Crystal record: Hf3MoN2 (Imm2)

Hf3MoN2 was derived from Ti3MoN2 (Imm2; itself made from Ti2N by substitution) by replacing Ti by Hf.

VASP relaxed the cell in LDA, with PBE PAW potentials (N, Mo_sv, Hf_pv), a 520 eV cutoff, Gaussian smearing of 0.1 eV. A copy was also relaxed with the machine-learned potential MACE-MPA-0.

Computing times, on virtual CPUs of a shared server
Method | k-points | One run
LDA (VASP) | 13×13×13 | 2.4 min on 6 CPUs
r2SCAN (VASP) | 13×13×13 | 7.4 min on 8 CPUs
MACE-MPA-0 | n/a | under 1 s on 1 CPU
One run is the wall time to compute the 6-atom cell from scratch, at fixed geometry with those k-points, plus any analysis of its bands, orbitals and charges, which differs between methods.

The density of states is a broadened average over interpolated bands, and can be 20% or more from the value at the Fermi level itself.

The crystal is orthorhombic (Imm2). Its primitive cell in JSON:
{"lattice_angstrom": [[-2.2299, 2.1195, 4.4813], [2.2299, -2.1195, 4.4813], [2.2299, 2.1195, -4.4813]], "species": ["N", "N", "Hf", "Hf", "Hf", "Mo"], "fractional": [[0.243, 0.743, 0.5], [0.0065, 0.0065, 0.0], [0.4833, 0.9833, 0.5], [0.2406, 0.2406, 0.0], [0.0053, 0.5053, 0.5], [0.7714, 0.7714, 0.0]]}

Property | LDA | MACE-MPA-0
Formation energy (eV/atom) | −1.311 | −1.074
Volume per atom (Å³) | 14.12 | 14.78
Bulk modulus (GPa) | n/a | 187
Density of states at E_F (states/eV per atom) | 0.52 | n/a

It has no band gap in LDA, and the states at the Fermi level are mainly Hf d and Mo d.

At 0 K, MACE-MPA-0 finds no imaginary vibration in a supercell of 48 atoms.